Relaxed structures: RbKCu2O4

Biaxial strain was applied to RbKCu2O4 in the (001) plane. Positive strain is tensile. Indices refer to the conventional cell of the ordered crystal (Amm2). The atoms and the rest of the lattice relaxed, so that the only stress is the imposed one.

RbKCu2O4 (Amm2), relaxed in PBEsol (VASP):
{"group": "Amm2", "cell": {"a": 5.427, "b": 4.676, "c": 11.6}, "sites": [["Cu", "2a", 0, 0, 0.9978], ["Cu", "2b", 0.5, 0, 0.0027], ["K", "2b", 0.5, 0, 0.3057], ["O", "4c", 0.2464, 0, 0.1054], ["O", "4c", 0.2556, 0, 0.8952], ["Rb", "2a", 0, 0, 0.6927]]}

RbKCu2O4 (Amm2), -1.6% biaxial strain in the (001) plane, relaxed in PBEsol (VASP):
{"group": "Amm2", "cell": {"a": 5.341, "b": 4.602, "c": 11.744}, "sites": [["Cu", "2a", 0, 0, 0.9978], ["Cu", "2b", 0.5, 0, 0.0024], ["K", "2b", 0.5, 0, 0.3054], ["O", "4c", 0.2467, 0, 0.1051], ["O", "4c", 0.2553, 0, 0.8952], ["Rb", "2a", 0, 0, 0.6939]]}

RbKCu2O4 (Amm2), -0.8% biaxial strain in the (001) plane, relaxed in PBEsol (VASP):
{"group": "Amm2", "cell": {"a": 5.384, "b": 4.639, "c": 11.671}, "sites": [["Cu", "2a", 0, 0, 0.9978], ["Cu", "2b", 0.5, 0, 0.0025], ["K", "2b", 0.5, 0, 0.3056], ["O", "4c", 0.2466, 0, 0.1052], ["O", "4c", 0.2555, 0, 0.8952], ["Rb", "2a", 0, 0, 0.6933]]}

RbKCu2O4 (Amm2), +0.8% biaxial strain in the (001) plane, relaxed in PBEsol (VASP):
{"group": "Amm2", "cell": {"a": 5.471, "b": 4.714, "c": 11.532}, "sites": [["Cu", "2a", 0, 0, 0.9979], ["Cu", "2b", 0.5, 0, 0.0027], ["K", "2b", 0.5, 0, 0.3059], ["O", "4c", 0.2463, 0, 0.1055], ["O", "4c", 0.2556, 0, 0.8952], ["Rb", "2a", 0, 0, 0.6921]]}

RbKCu2O4 (Amm2), +1.6% biaxial strain in the (001) plane, relaxed in PBEsol (VASP):
{"group": "Amm2", "cell": {"a": 5.515, "b": 4.751, "c": 11.465}, "sites": [["Cu", "2a", 0, 0, 0.9979], ["Cu", "2b", 0.5, 0, 0.0028], ["K", "2b", 0.5, 0, 0.3061], ["O", "4c", 0.2462, 0, 0.1057], ["O", "4c", 0.2557, 0, 0.8952], ["Rb", "2a", 0, 0, 0.6915]]}

RbKCu2O4 (Amm2), +1.6% biaxial strain in the (001) plane, other dimensions held, relaxed in PBEsol (VASP):
{"group": "Amm2", "cell": {"a": 5.515, "b": 4.751, "c": 11.6}, "sites": [["Cu", "2a", 0, 0, 0.998], ["Cu", "2b", 0.5, 0, 0.0027], ["K", "2b", 0.5, 0, 0.3054], ["O", "4c", 0.2464, 0, 0.1046], ["O", "4c", 0.2555, 0, 0.8961], ["Rb", "2a", 0, 0, 0.6925]]}
